In3Ga2Bi2 (C2/m)

The starting structure is a calculated one from the Alexandria database (agm005555188).

Method
The geometry is from PBEsol (our DFT code, 420 eV cutoff) under symmetry constraints. Values from r2SCAN (our DFT code) and OFR2 (VASP) follow a separate relaxation.

Computing times, on virtual CPUs of a shared AMD EPYC server
Method | k-points | One run
PBEsol (our DFT code) | 8×8×8 | 93 s on 1 CPU
r2SCAN (our DFT code) | 8×8×8 | 69 s on 1 CPU
OFR2 (VASP) | 8×8×8 | not given
One run is the wall time to compute the 7-atom cell from scratch, at fixed geometry with those k-points, plus any analysis of its bands, orbitals and charges, which differs between methods.

PBEsol: This metal's shear constants change too much with the k-mesh or smearing to give. OFR2 is an orbital-free form of r2SCAN, made for metals, which takes the density's Laplacian in place of the kinetic energy density. The density of states is a broadened average over interpolated bands, and can be 20% or more from the value at the Fermi level itself. A review of the runs doubts the volume per atom and highest phonon at Γ from r2SCAN (our DFT code), as this method may have relaxed the cell to another structure than the given one.

Structure
The crystal is monoclinic (C2/m). Its primitive cell in POSCAR format:
In3Ga2Bi2
1.0
0 4.5065 0
-0.7442 0 4.7076
8.6836 -2.2532 0.3392
Ga In Bi
2 3 2
Direct
0.4482 0.6625 0.8964
0.5518 0.3375 0.1036
0 0 0
0.3136 0.9323 0.6271
0.6864 0.0677 0.3729
0.1463 0.595 0.2926
0.8537 0.405 0.7074

Properties
Property | Method and value
Formation energy (eV/atom) | PBEsol gives 0.069, r2SCAN gives 0.061, OFR2 gives 0.056
Volume per atom (Å³) | PBEsol gives 26.48, r2SCAN gives 28.29, OFR2 gives 27.21
Bulk modulus (GPa) | r2SCAN gives 34
Density of states at E_F (states/eV per atom) | PBEsol gives 0.43, r2SCAN gives 0.40, OFR2 gives 0.43
Highest phonon at Γ (cm⁻¹) | PBEsol gives 206, r2SCAN gives 212

It has no band gap in PBEsol. MS0 in the program VASP has no result, as its relaxation didn't settle in 14 steps. The hybrid HSE06 in our DFT code has no result, as it relaxes the parent to another structure.

Stability
In PBEsol it is unstable against its elements.